Relaxed structures: NbMoN2

One point defect at a time was put into NbMoN2: Mo-on-Nb antisite; Mo vacancy; H interstitial. The perfect cell has 36 atoms. Its lattice was held, and the atoms relaxed.

A neutral Mo-on-Nb antisite in NbMoN2 (P-6m2), 36-atom cell, relaxed in PBEsol:
{"group": "R3m", "cell": {"a": 8.676, "c": 17.011}, "sites": [["Mo", "3a", 0, 0, 0.0005], ["Mo", "3a", 0, 0, 0.1668], ["Mo", "3a", 0, 0, 0.3332], ["Mo", "3a", 0, 0, 0.6664], ["Mo", "18c", 0.0001, 0.3337, 0], ["N", "9b", 0.1108, 0.2216, 0.0822], ["N", "9b", 0.1108, 0.5554, 0.2508], ["N", "9b", 0.1108, 0.5554, 0.4149], ["N", "9b", 0.1109, 0.2217, 0.2514], ["N", "9b", 0.1109, 0.5554, 0.0822], ["N", "9b", 0.1109, 0.5555, 0.5851], ["Nb", "3a", 0, 0, 0.4999], ["Nb", "3a", 0, 0, 0.8334], ["Nb", "18c", 0.0001, 0.3319, "1/6"]]}

A neutral Mo vacancy in NbMoN2 (P-6m2), 36-atom cell, relaxed in PBEsol:
{"group": "R3m", "cell": {"a": 8.676, "c": 17.011}, "sites": [["Mo", "3a", 0, 0, 0.3318], ["Mo", "3a", 0, 0, 0.6683], ["Mo", "18c", 0.0009, 0.3342, 0], ["N", "9b", 0.1029, 0.5515, 0.5826], ["N", "9b", 0.103, 0.5515, 0.7504], ["N", "9b", 0.1095, 0.2189, 0.4139], ["N", "9b", 0.1096, 0.5548, 0.4143], ["N", "9b", 0.1097, 0.2194, 0.2514], ["N", "9b", 0.1098, 0.5549, 0.2539], ["Nb", "3a", 0, 0, 0.1596], ["Nb", "3a", 0, 0, 0.501], ["Nb", "3a", 0, 0, 0.8395], ["Nb", "18c", 0.0007, 0.335, 0.8333]]}

A neutral H interstitial in NbMoN2 (P-6m2), 36-atom cell, relaxed in PBEsol:
{"group": "R3m", "cell": {"a": 8.676, "c": 17.011}, "sites": [["H", "3a", 0, 0, 0.0554], ["Mo", "9b", 0.1108, 0.5554, 0.8874], ["Mo", "9b", 0.1108, 0.2217, 0.5544], ["Mo", "9b", 0.1109, 0.2217, 0.888], ["N", "9b", 0.2203, 0.4406, 0.8073], ["N", "9b", 0.2204, 0.4408, 0.6351], ["N", "9b", 0.2209, 0.1105, 0.3031], ["N", "9b", 0.221, 0.1105, 0.4722], ["N", "9b", 0.222, 0.111, 0.8058], ["N", "9b", 0.2221, 0.111, 0.6361], ["Nb", "9b", 0.1029, 0.5514, 0.7211], ["Nb", "9b", 0.1107, 0.2213, 0.7212], ["Nb", "9b", 0.1111, 0.5555, 0.0542]]}
